Relaxed structures: MoAl5

In MoAl5, one Mo atom in 8 was replaced by Li or Zn. All runs used one cell of 48 atoms, in which the atoms and the lattice relaxed.

Li substituting for Mo in MoAl5 (R-3c), 1 in 8, relaxed in r2SCAN:
{"group": "R-3", "cell": {"a": 9.813, "c": 26.339}, "sites": [["Al", "6c", 0, 0, 0.1668], ["Al", "6c", 0, 0, 0.3313], ["Al", "18f", 0.0006, 0.4972, 0.1691], ["Al", "18f", 0.0018, 0.6621, 0.5839], ["Al", "18f", 0.0036, 0.1714, 0.2492], ["Al", "18f", 0.0064, 0.1674, 0.9171], ["Al", "18f", 0.0078, 0.5032, 0.3309], ["Al", "18f", 0.0118, 0.843, 0.4174], ["Li", "3a", 0, 0, 0], ["Mo", "3b", 0, 0, 0.5], ["Mo", "9d", 0, 0.5, 0.5], ["Mo", "9e", 0, 0.5, 0]]}

Li substituting for Mo in MoAl5 (R-3c), 1 in 8, relaxed in PBEsol:
{"group": "R-3", "cell": {"a": 9.836, "c": 26.271}, "sites": [["Al", "6c", 0, 0, 0.1689], ["Al", "6c", 0, 0, 0.3332], ["Al", "18f", 0.0007, 0.4968, 0.6694], ["Al", "18f", 0.0013, 0.6611, 0.0839], ["Al", "18f", 0.0038, 0.1724, 0.7491], ["Al", "18f", 0.007, 0.1678, 0.4172], ["Al", "18f", 0.0084, 0.5035, 0.8307], ["Al", "18f", 0.0136, 0.8445, 0.9174], ["Li", "3b", 0, 0, 0.5], ["Mo", "3a", 0, 0, 0], ["Mo", "9d", 0, 0.5, 0.5], ["Mo", "9e", 0, 0.5, 0]]}

Li substituting for Mo in MoAl5 (R-3c), 1 in 8, relaxed in r2SCAN+SOC:
{"group": "R-3", "cell": {"a": 9.813, "c": 26.34}, "sites": [["Al", "6c", 0, 0, 0.1668], ["Al", "6c", 0, 0, 0.3313], ["Al", "18f", 0.0006, 0.5034, 0.1691], ["Al", "18f", 0.0019, 0.3397, 0.5839], ["Al", "18f", 0.0036, 0.8322, 0.2492], ["Al", "18f", 0.0064, 0.8391, 0.917], ["Al", "18f", 0.0078, 0.5047, 0.3309], ["Al", "18f", 0.0118, 0.1688, 0.4174], ["Li", "3a", 0, 0, 0], ["Mo", "3b", 0, 0, 0.5], ["Mo", "9d", 0, 0.5, 0.5], ["Mo", "9e", 0, 0.5, 0]]}

Li substituting for Mo in MoAl5 (R-3c), 1 in 8, relaxed in HSE06:
{"group": "R-3", "cell": {"a": 9.86, "c": 26.208}, "sites": [["Al", "6c", 0, 0, 0.1666], ["Al", "6c", 0, 0, 0.3306], ["Al", "18f", 0.0007, 0.5047, 0.1699], ["Al", "18f", 0.0016, 0.3417, 0.5841], ["Al", "18f", 0.0044, 0.8313, 0.2489], ["Al", "18f", 0.0079, 0.8398, 0.9174], ["Al", "18f", 0.0095, 0.5056, 0.3303], ["Al", "18f", 0.0164, 0.1698, 0.4175], ["Li", "3a", 0, 0, 0], ["Mo", "3b", 0, 0, 0.5], ["Mo", "9d", 0, 0.5, 0.5], ["Mo", "9e", 0, 0.5, 0]]}

Zn substituting for Mo in MoAl5 (R-3c), 1 in 8, relaxed in r2SCAN:
{"group": "R-3", "cell": {"a": 9.791, "c": 26.441}, "sites": [["Al", "6c", 0, 0, 0.1668], ["Al", "6c", 0, 0, 0.3317], ["Al", "18f", 0.0009, 0.4976, 0.1687], ["Al", "18f", 0.0014, 0.6628, 0.5836], ["Al", "18f", 0.0034, 0.171, 0.2492], ["Al", "18f", 0.0056, 0.1677, 0.9164], ["Al", "18f", 0.0084, 0.5035, 0.331], ["Al", "18f", 0.011, 0.8425, 0.4175], ["Mo", "3b", 0, 0, 0.5], ["Mo", "9d", 0, 0.5, 0.5], ["Mo", "9e", 0, 0.5, 0], ["Zn", "3a", 0, 0, 0]]}

Zn substituting for Mo in MoAl5 (R-3c), 1 in 8, relaxed in PBEsol:
{"group": "R-3", "cell": {"a": 9.813, "c": 26.383}, "sites": [["Al", "6c", 0, 0, 0.1667], ["Al", "6c", 0, 0, 0.3315], ["Al", "18f", 0.0009, 0.4972, 0.1689], ["Al", "18f", 0.0012, 0.6618, 0.5836], ["Al", "18f", 0.0038, 0.1718, 0.2491], ["Al", "18f", 0.0062, 0.1681, 0.9166], ["Al", "18f", 0.0093, 0.5039, 0.3309], ["Al", "18f", 0.0128, 0.844, 0.4176], ["Mo", "3b", 0, 0, 0.5], ["Mo", "9d", 0, 0.5, 0.5], ["Mo", "9e", 0, 0.5, 0], ["Zn", "3a", 0, 0, 0]]}

Zn substituting for Mo in MoAl5 (R-3c), 1 in 8, relaxed in r2SCAN+SOC:
{"group": "R-3", "cell": {"a": 9.791, "c": 26.443}, "sites": [["Al", "6c", 0, 0, 0.1683], ["Al", "6c", 0, 0, 0.3332], ["Al", "18f", 0.0009, 0.4976, 0.6687], ["Al", "18f", 0.0014, 0.6628, 0.0836], ["Al", "18f", 0.0035, 0.171, 0.7492], ["Al", "18f", 0.0056, 0.1677, 0.4164], ["Al", "18f", 0.0084, 0.5035, 0.831], ["Al", "18f", 0.011, 0.8425, 0.9175], ["Mo", "3a", 0, 0, 0], ["Mo", "9d", 0, 0.5, 0.5], ["Mo", "9e", 0, 0.5, 0], ["Zn", "3b", 0, 0, 0.5]]}

Zn substituting for Mo in MoAl5 (R-3c), 1 in 8, relaxed in HSE06:
{"group": "R-3", "cell": {"a": 9.841, "c": 26.321}, "sites": [["Al", "6c", 0, 0, 0.1666], ["Al", "6c", 0, 0, 0.3311], ["Al", "18f", 0.0011, 0.5044, 0.1693], ["Al", "18f", 0.0014, 0.3405, 0.5838], ["Al", "18f", 0.0045, 0.8319, 0.2489], ["Al", "18f", 0.0068, 0.8381, 0.9165], ["Al", "18f", 0.0107, 0.5062, 0.3304], ["Al", "18f", 0.0154, 0.1694, 0.4177], ["Mo", "3b", 0, 0, 0.5], ["Mo", "9d", 0, 0.5, 0.5], ["Mo", "9e", 0, 0.5, 0], ["Zn", "3a", 0, 0, 0]]}
